Orthorhombic NdNiB2 from first principles

The starting structure is that of LuOsB2 (Pnma), with Lu replaced by Nd, and Os replaced by Ni.

VASP relaxed the atoms and the lattice in PBE, with PBE PAW potentials (B, Ni_pv, Nd_3), a 520 eV cutoff, Gaussian smearing of 0.1 eV and 4×5×4 k-points along the computed cell's own vectors. The spins are collinear and spin–orbit coupling is left out, so no moment has an orbital part. An atom's moment is the part within a sphere round it, so the atoms' moments needn't add up to the cell's.

Computing times, on virtual CPUs of a shared Intel Xeon server
Method | k-points | Work | Runs | Total CPU time
PBE (VASP) | 4×5×4 | 1 cell of 16 atoms, relaxed | 6 | 54 min
A total includes any relaxation, mostly from another method's geometry, and further runs for band edges, spin states, other properties or references, whose cells and meshes can differ.

The 4f electrons of Nd are frozen in the core, as in Nd³⁺, so no computed moment includes theirs. By Hund's rules the free ion has 3.27 μB, from spin and orbit together, and a crystal's field can lower that. The PBE formation energy is against the pure elements, each relaxed by the same method, and has no fitted corrections. In a test on known compounds, such values lay typically 0.05 eV per atom from measured enthalpies, and over 0.18 in one case of ten. It doesn't show whether the crystal is stable against other compounds.

The crystal is orthorhombic (Pnma). Its 16-atom cell in POSCAR format:
NdNiB2
1.0
6.0974 0 0
0 5.3402 0
0 0 6.2366
B Ni Nd
8 4 4
Direct
0.3865 0.0902 0.4536
0.8865 0.4098 0.0464
0.6135 0.5902 0.5464
0.1135 0.9098 0.9536
0.6135 0.9098 0.5464
0.1135 0.5902 0.9536
0.3865 0.4098 0.4536
0.8865 0.0902 0.0464
0.1855 0.25 0.1752
0.6855 0.25 0.3248
0.8145 0.75 0.8248
0.3145 0.75 0.6752
0.0184 0.25 0.6535
0.5184 0.25 0.8465
0.9816 0.75 0.3465
0.4816 0.75 0.1535

Spin moments in μB, without the 4f electrons of Nd, in the same order of atoms:
PBE: 0.00 0.00 0.00 0.00 0.00 0.00 0.00 0.00 0.00 0.00 0.00 0.00 0.00 0.00 0.00 0.00

Net spin moment of the 16-atom cell, without the 4f electrons of Nd: PBE gives 0.00 μB
Formation energy: PBE gives −0.320 eV/atom
Volume: PBE gives 12.69 Å³ per atom

In PBE the state given has no atom with a moment of 0.1 μB or more, and no gap or one of under 0.1 eV. Its spins started with sizes of 1.5 μB on Ni. The crystal was first relaxed from a start with parallel spins, and two other patterns of signs were then tried at that geometry. Both ended with much the same moments as the first. An order that wasn't tried may lie lower. The relaxation kept the symmetry of the atoms and their starting spins. Any distortions of under 0.02 Å were then averaged out.